Relaxed structures: MgSnSi2O6

In MgSnSi2O6, every Mg atom was replaced by Cu, Zn or Cd. Each began in the structure of MgSnSi2O6, and the atoms and the lattice relaxed within its symmetry.

MgSnSi2O6 (R-3), unstable to distortion according to a learned potential, relaxed in r2SCAN+rVV10 (VASP):
{"group": "R-3", "cell": {"a": 4.742, "c": 38.282}, "sites": [["Mg", "6c", 0, 0, 0.459], ["O", "18f", 0.0004, 0.3789, 0.4741], ["O", "18f", 0.0004, 0.6269, 0.0255], ["Si", "6c", 0, 0, 0.1667], ["Si", "6c", 0, 0, 0.3332], ["Sn", "6c", 0, 0, 0.057]]}

MgSnSi2O6 (R-3), unstable to distortion according to a learned potential, relaxed in rev-vdW-DF2 (VASP):
{"group": "R-3", "cell": {"a": 4.789, "c": 38.006}, "sites": [["Mg", "6c", 0, 0, 0.4585], ["O", "18f", 0.0002, 0.379, 0.4737], ["O", "18f", 0.0005, 0.6249, 0.0259], ["Si", "6c", 0, 0, 0.1667], ["Si", "6c", 0, 0, 0.3332], ["Sn", "6c", 0, 0, 0.0577]]}

CuSnSi2O6 (R-3), relaxed in rev-vdW-DF2 (VASP):
{"group": "R-3", "cell": {"a": 4.808, "c": 32.221}, "sites": [["Cu", "6c", 0, 0, 0.4481], ["O", "18f", 0.0004, 0.623, 0.0304], ["O", "18f", 0.004, 0.62, 0.5307], ["Si", "6c", 0, 0, 0.1683], ["Si", "6c", 0, 0, 0.3331], ["Sn", "6c", 0, 0, 0.0683]]}

ZnSnSi2O6 (R-3), relaxed in rev-vdW-DF2 (VASP):
{"group": "R-3", "cell": {"a": 4.791, "c": 38.187}, "sites": [["O", "18f", 0.0003, 0.6252, 0.0258], ["O", "18f", 0.0004, 0.3802, 0.474], ["Si", "6c", 0, 0, 0.1667], ["Si", "6c", 0, 0, 0.3333], ["Sn", "6c", 0, 0, 0.0573], ["Zn", "6c", 0, 0, 0.46]]}

CdSnSi2O6 (R-3), relaxed in rev-vdW-DF2 (VASP):
{"group": "R-3", "cell": {"a": 4.849, "c": 36.524}, "sites": [["Cd", "6c", 0, 0, 0.4479], ["O", "18f", 0.0002, 0.3954, 0.4725], ["O", "18f", 0.0008, 0.6229, 0.0269], ["Si", "6c", 0, 0, 0.1668], ["Si", "6c", 0, 0, 0.3331], ["Sn", "6c", 0, 0, 0.0596]]}

CdSnSi2O6 (R-3), held on the lattice of MgSnSi2O6, relaxed in r2SCAN+rVV10 (VASP):
{"group": "R-3", "cell": {"a": 4.742, "c": 38.282}, "sites": [["Cd", "6c", 0, 0, 0.0505], ["O", "18f", 0.0003, 0.6053, 0.9738], ["O", "18f", 0.0004, 0.3734, 0.5255], ["Si", "6c", 0, 0, 0.1668], ["Si", "6c", 0, 0, 0.3333], ["Sn", "6c", 0, 0, 0.4427]]}

CdSnSi2O6 (R-3), held on the lattice of MgSnSi2O6, relaxed in rev-vdW-DF2 (VASP):
{"group": "R-3", "cell": {"a": 4.789, "c": 38.007}, "sites": [["Cd", "6c", 0, 0, 0.4492], ["O", "18f", 0.0002, 0.3951, 0.4735], ["O", "18f", 0.0005, 0.625, 0.0259], ["Si", "6c", 0, 0, 0.1667], ["Si", "6c", 0, 0, 0.3332], ["Sn", "6c", 0, 0, 0.0579]]}
